Computed properties of Sr6Ag3AlSn2 (C2)

This crystal was built from Sr2AgAl (Amm2) by replacing 66.7% of the Al by Sn in an ordered pattern.

r2SCAN: meta-GGA DFT (our DFT code), gave the structure
PBEsol: plane-wave DFT (our DFT code), relaxed for itself
MACE-MPA-0: machine-learned potential, relaxed for itself
optB88-vdW: plane-wave DFT (VASP), at the r2SCAN geometry

Computing times, on virtual CPUs of a shared AMD EPYC server
Method | k-points | One run
r2SCAN (our DFT code) | 5×4×4 | 2.9 min on 1 CPU
PBEsol (our DFT code) | 5×4×4 | 93 s on 1 CPU
optB88-vdW (VASP) | 5×4×4 | not given
r2SCAN+D3(BJ)-ATM (our DFT code) | 5×4×4 | 1.8 min on 1 CPU
MACE-MPA-0 | n/a | under 1 s on 1 CPU
One run is the wall time to compute the 12-atom cell from scratch, at fixed geometry with those k-points, plus any analysis of its bands, orbitals and charges, which differs between methods.

The density of states is a broadened average over interpolated bands, and can be 20% or more from the value at the Fermi level itself.

Formation energy (eV/atom): r2SCAN gives −0.404, PBEsol gives −0.370, MACE-MPA-0 gives −0.388
Volume per atom (Å³): r2SCAN gives 33.24, PBEsol gives 31.83, MACE-MPA-0 gives 33.87
Bulk modulus (GPa): MACE-MPA-0 gives 23
Density of states within 0.4 eV of E_F (states/eV per atom): r2SCAN gives 0.64, PBEsol gives 0.70, optB88-vdW gives 0.71

It has no band gap in r2SCAN.

At 0 K, r2SCAN finds a vibration that is very soft or unstable, though PBEsol finds no imaginary vibration at the zone centre. Its r2SCAN energy of mixing from Sr2AgAl and Sr2AgSn in the Amm2 structure is −5 meV/atom.

The crystal is monoclinic (C2). Its primitive cell in fractional coordinates:
a, b, c = 6.581, 8.19, 8.19 Å; α, β, γ = 82.41°, 74.3°, 105.7°
Sn 0.8571 0.6024 0.2475
Sn 0.1429 0.2475 0.6024
Al 0.5 0.9132 0.9132
Sr 0 0 0
Sr 0.3415 0.6562 0.3321
Sr 0.6585 0.3321 0.6562
Sr 0.8365 0.8786 0.5385
Sr 0.1635 0.5385 0.8786
Sr 0.5 0.2164 0.2164
Ag 0 0.287 0.287
Ag 0.337 0.9584 0.6417
Ag 0.663 0.6417 0.9584